Relaxed structures: W2As3

A uniaxial stress strained W2As3 along [100]. Positive strain is tensile. The atoms and the rest of the lattice relaxed, so that the only stress is the imposed one.

W2As3 (C2/m), relaxed in PBE (VASP):
{"group": "C2/m", "cell": {"a": 13.484, "b": 3.308, "c": 9.687, "beta": 124.77}, "sites": [["As", "4i", 0.0838, 0.5, 0.3129], ["As", "4i", 0.1063, 0, 0.6309], ["As", "4i", 0.1249, 0, 0.0469], ["W", "4i", 0.153, 0.5, 0.8716], ["W", "4i", 0.2471, 0, 0.3726]]}

W2As3 (C2/m), -0.8% uniaxial strain along [100], relaxed in PBE (VASP):
{"group": "C2/m", "cell": {"a": 13.376, "b": 3.323, "c": 9.648, "beta": 124.39}, "sites": [["As", "4i", 0.0838, 0.5, 0.3129], ["As", "4i", 0.106, 0, 0.6314], ["As", "4i", 0.1237, 0, 0.0468], ["W", "4i", 0.1532, 0.5, 0.8724], ["W", "4i", 0.2474, 0, 0.3727]]}

W2As3 (C2/m), +0.8% uniaxial strain along [100], relaxed in PBE (VASP):
{"group": "C2/m", "cell": {"a": 13.592, "b": 3.295, "c": 9.725, "beta": 125.15}, "sites": [["As", "4i", 0.0838, 0.5, 0.313], ["As", "4i", 0.1065, 0, 0.6304], ["As", "4i", 0.126, 0, 0.0469], ["W", "4i", 0.1529, 0.5, 0.8708], ["W", "4i", 0.2469, 0, 0.3726]]}

W2As3 (C2/m), +1.6% uniaxial strain along [100], relaxed in PBE (VASP):
{"group": "C2/m", "cell": {"a": 13.699, "b": 3.276, "c": 9.77, "beta": 125.49}, "sites": [["As", "4i", 0.0838, 0.5, 0.3133], ["As", "4i", 0.1067, 0, 0.6299], ["As", "4i", 0.1275, 0, 0.0472], ["W", "4i", 0.1525, 0.5, 0.8697], ["W", "4i", 0.2466, 0, 0.3726]]}

W2As3 (C2/m), +1.6% uniaxial strain along [100], other dimensions held, relaxed in PBE (VASP):
{"group": "C2/m", "cell": {"a": 13.7, "b": 3.308, "c": 9.737, "beta": 125.19}, "sites": [["As", "4i", 0.0844, 0.5, 0.313], ["As", "4i", 0.1069, 0, 0.6301], ["As", "4i", 0.1277, 0, 0.047], ["W", "4i", 0.1529, 0.5, 0.8702], ["W", "4i", 0.2467, 0, 0.3726]]}
